Relaxed structures: In3Al2P2As3

Films of In3Al2P2As3 with (100) faces were cut to different thicknesses. Each has the bulk's composition, and bare surfaces. Indices refer to the conventional cell of the ordered crystal (Imm2). On the tetragonal axes of the simpler crystal in which P and As aren't told apart, (100) is of the type {100}. The in-plane lattice was held at the bulk's, and all atoms relaxed.

In3Al2P2As3 (Imm2), relaxed in HSE06:
{"group": "Imm2", "cell": {"a": 4.13, "b": 4.141, "c": 29.279}, "sites": [["Al", "2b", 0, 0.5, 0.4498], ["Al", "2b", 0, 0.5, 0.8557], ["As", "2a", 0, 0, 0.2002], ["As", "2a", 0, 0, 0.4029], ["As", "2a", 0, 0, 0.8094], ["In", "2b", 0, 0.5, 0.044], ["In", "2b", 0, 0.5, 0.2544], ["In", "2b", 0, 0.5, 0.6458], ["P", "2a", 0, 0, 0.595], ["P", "2a", 0, 0, 0.9927]]}

The (100) surface of In3Al2P2As3 (Imm2), 4.1 Å film, relaxed in HSE06:
20
Lattice="4.1409 0 0 0 29.2792 0 0 0 15.0609" pbc="T T F"
As 2.07 2.828 6.047
As 2.07 8.342 6.059
As 2.07 19.924 6.212
P 2.07 14.838 6.537
P 2.07 26.138 6.563
Al 0 1.913 7.013
In 0 7.259 7.178
In 0 13.677 7.323
Al 0 19.074 7.254
In 0 25.083 7.498
In 2.07 10.443 7.563
In 2.07 28.317 7.738
Al 2.07 4.435 7.807
In 2.07 21.899 7.883
Al 2.07 16.553 8.048
P 0 0.198 8.524
P 0 11.498 8.498
As 0 5.284 8.849
As 0 17.468 9.014
As 0 22.982 9.002

The (100) surface of In3Al2P2As3 (Imm2), 4.1 Å film, relaxed in PBEsol:
20
Lattice="4.132 0 0 0 29.1551 0 0 0 15.0609" pbc="T T F"
As 2.066 2.732 5.987
As 2.066 8.281 6.232
As 2.066 19.678 6.188
P 2.066 14.852 6.387
P 2.066 26.152 6.577
Al 0 1.927 7.075
In 0 13.713 7.224
In 0 7.191 7.344
Al 0 18.914 7.31
In 0 25.048 7.456
In 2.066 10.47 7.604
In 2.066 21.768 7.717
Al 2.066 4.336 7.751
In 2.066 28.29 7.837
Al 2.066 16.504 7.986
P 0 11.575 8.484
P 0 0.275 8.674
As 0 22.858 8.829
As 0 5.101 8.873
As 0 17.309 9.074

The (100) surface of In3Al2P2As3 (Imm2), 4.1 Å film, relaxed in r2SCAN:
20
Lattice="4.1404 0 0 0 29.2975 0 0 0 15.0609" pbc="T T F"
As 2.07 8.35 6.046
As 2.07 2.835 6.079
As 2.07 19.957 6.208
P 2.07 14.833 6.543
P 2.07 26.14 6.549
Al 0 1.909 7.018
In 0 7.275 7.173
Al 0 19.1 7.235
In 0 13.671 7.332
In 0 25.093 7.501
In 2.07 10.444 7.56
In 2.07 28.32 7.728
Al 2.07 4.451 7.826
In 2.07 21.924 7.888
Al 2.07 16.558 8.042
P 0 0.184 8.518
P 0 11.491 8.512
As 0 5.308 8.853
As 0 17.484 8.982
As 0 22.999 9.015

The (100) surface of In3Al2P2As3 (Imm2), 6.2 Å film, relaxed in HSE06:
30
Lattice="4.1409 0 0 0 29.2792 0 0 0 17.1218" pbc="T T F"
As 2.07 8.815 6.155
As 2.07 20.257 6.207
As 2.07 2.862 6.342
P 2.07 26.503 6.266
P 2.07 14.84 6.412
In 0 7.41 6.796
In 0 25.191 6.806
In 0 13.512 6.884
Al 0 19.116 6.875
Al 0 1.705 6.954
Al 2.07 4.023 8.561
As 0 5.441 8.561
In 2.07 10.037 8.561
P 0 11.581 8.561
Al 2.07 15.909 8.561
As 0 17.332 8.561
In 2.07 21.565 8.561
As 0 23.215 8.561
In 2.07 27.724 8.561
P 0 29.261 8.561
Al 0 1.705 10.167
In 0 13.512 10.238
Al 0 19.116 10.247
In 0 7.41 10.326
In 0 25.191 10.316
P 2.07 14.84 10.709
As 2.07 2.862 10.779
As 2.07 20.257 10.915
P 2.07 26.503 10.856
As 2.07 8.815 10.967

The (100) surface of In3Al2P2As3 (Imm2), 6.2 Å film, relaxed in PBEsol:
30
Lattice="4.132 0 0 0 29.1551 0 0 0 17.1218" pbc="T T F"
As 2.066 8.786 6.151
As 2.066 20.184 6.198
As 2.066 2.863 6.327
P 2.066 26.407 6.258
P 2.066 14.781 6.399
In 0 7.385 6.817
In 0 25.096 6.827
In 0 13.456 6.902
Al 0 19.043 6.891
Al 0 1.707 6.966
Al 2.066 3.982 8.561
As 0 5.403 8.561
In 2.066 9.971 8.561
P 0 11.512 8.561
Al 2.066 15.816 8.561
As 0 17.242 8.561
In 2.066 21.451 8.561
As 0 23.105 8.561
In 2.066 27.591 8.561
P 0 29.125 8.561
Al 0 1.707 10.155
In 0 13.456 10.22
Al 0 19.043 10.231
In 0 7.385 10.305
In 0 25.096 10.295
P 2.066 14.781 10.723
As 2.066 2.863 10.795
As 2.066 20.184 10.924
P 2.066 26.407 10.864
As 2.066 8.786 10.971

The (100) surface of In3Al2P2As3 (Imm2), 6.2 Å film, relaxed in r2SCAN:
30
Lattice="4.1404 0 0 0 29.2975 0 0 0 17.1218" pbc="T T F"
As 2.07 8.819 6.152
As 2.07 20.262 6.205
As 2.07 2.859 6.345
P 2.07 26.524 6.26
P 2.07 14.858 6.412
In 0 7.413 6.795
In 0 25.208 6.806
Al 0 1.705 6.948
In 0 13.524 6.884
Al 0 19.126 6.867
Al 2.07 4.025 8.561
As 0 5.44 8.561
In 2.07 10.036 8.561
P 0 11.584 8.561
Al 2.07 15.929 8.561
As 0 17.351 8.561
In 2.07 21.572 8.561
As 0 23.227 8.561
In 2.07 27.742 8.561
P 0 29.285 8.561
Al 0 1.705 10.174
In 0 13.524 10.238
In 0 7.413 10.327
Al 0 19.126 10.255
In 0 25.208 10.316
P 2.07 14.858 10.71
As 2.07 2.859 10.777
As 2.07 20.262 10.917
P 2.07 26.524 10.862
As 2.07 8.819 10.969

The (100) surface of In3Al2P2As3 (Imm2), 8.2 Å film, relaxed in HSE06:
40
Lattice="4.1409 0 0 0 29.2792 0 0 0 19.1826" pbc="T T F"
As 2.07 8.795 6.066
As 2.07 20.228 6.152
P 2.07 26.536 6.274
As 2.07 2.806 6.376
P 2.07 14.881 6.39
In 0 7.467 6.876
Al 0 19.159 6.944
In 0 25.27 6.929
In 0 13.614 7.006
Al 0 1.741 7.146
In 2.07 10.151 8.34
Al 2.07 4.129 8.448
Al 2.07 16.019 8.45
In 2.07 21.676 8.371
In 2.07 27.808 8.486
As 0 5.508 8.586
P 0 11.648 8.569
As 0 17.409 8.628
As 0 23.279 8.6
P 0 0.03 8.731
P 2.07 14.669 10.452
As 2.07 2.769 10.554
As 2.07 8.639 10.583
As 2.07 20.148 10.597
P 2.07 26.287 10.613
Al 0 1.38 10.733
In 0 13.169 10.697
Al 0 18.769 10.735
In 0 7.037 10.812
In 0 24.79 10.842
Al 2.07 16.381 12.036
Al 2.07 4.519 12.238
In 2.07 28.253 12.176
In 2.07 10.631 12.254
In 2.07 22.107 12.307
P 0 0.241 12.792
As 0 17.445 12.806
P 0 11.897 12.909
As 0 5.588 13.031
As 0 23.434 13.116

The (100) surface of In3Al2P2As3 (Imm2), 8.2 Å film, relaxed in PBEsol:
40
Lattice="4.132 0 0 0 29.1551 0 0 0 19.1826" pbc="T T F"
As 2.066 8.766 6.071
As 2.066 20.153 6.14
P 2.066 26.436 6.271
As 2.066 2.801 6.359
P 2.066 14.819 6.381
In 0 7.449 6.909
In 0 13.561 7.037
Al 0 19.09 6.962
In 0 25.177 6.957
Al 0 1.747 7.165
Al 2.066 4.101 8.443
In 2.066 10.096 8.351
Al 2.066 15.943 8.449
In 2.066 21.571 8.37
In 2.066 27.684 8.49
As 0 5.475 8.595
P 0 11.586 8.581
As 0 17.328 8.636
As 0 23.17 8.603
P 0 0.021 8.737
P 2.066 14.598 10.445
As 2.066 2.75 10.546
As 2.066 8.592 10.579
As 2.066 20.053 10.588
P 2.066 26.164 10.601
Al 0 1.365 10.734
In 0 13.106 10.693
Al 0 18.678 10.74
In 0 6.993 10.813
In 0 24.674 10.832
Al 2.066 16.324 12.018
In 2.066 28.139 12.146
Al 2.066 4.513 12.22
In 2.066 10.599 12.226
In 2.066 22.027 12.274
P 0 0.241 12.801
As 0 17.379 12.823
P 0 11.859 12.912
As 0 5.575 13.042
As 0 23.343 13.112

The (100) surface of In3Al2P2As3 (Imm2), 8.2 Å film, relaxed in r2SCAN:
40
Lattice="4.1404 0 0 0 29.2975 0 0 0 19.1826" pbc="T T F"
As 2.07 8.802 6.066
As 2.07 20.234 6.151
P 2.07 26.562 6.271
As 2.07 2.805 6.381
P 2.07 14.897 6.392
In 0 7.472 6.874
Al 0 19.167 6.933
In 0 25.291 6.93
In 0 13.622 7.004
Al 0 1.736 7.131
In 2.07 10.149 8.344
Al 2.07 4.131 8.45
In 2.07 21.683 8.371
Al 2.07 16.037 8.452
In 2.07 27.827 8.49
As 0 5.507 8.581
P 0 11.651 8.568
As 0 17.425 8.622
As 0 23.289 8.594
P 0 0.037 8.728
P 2.07 14.686 10.455
As 2.07 2.776 10.561
As 2.07 8.641 10.589
As 2.07 20.156 10.602
P 2.07 26.3 10.615
Al 0 1.388 10.731
In 0 13.178 10.693
Al 0 18.78 10.733
In 0 7.035 10.812
In 0 24.798 10.838
Al 2.07 16.385 12.051
Al 2.07 4.518 12.25
In 2.07 28.271 12.178
In 2.07 10.643 12.253
In 2.07 22.121 12.308
P 0 0.248 12.79
As 0 17.453 12.801
P 0 11.913 12.911
As 0 5.586 13.031
As 0 23.45 13.117
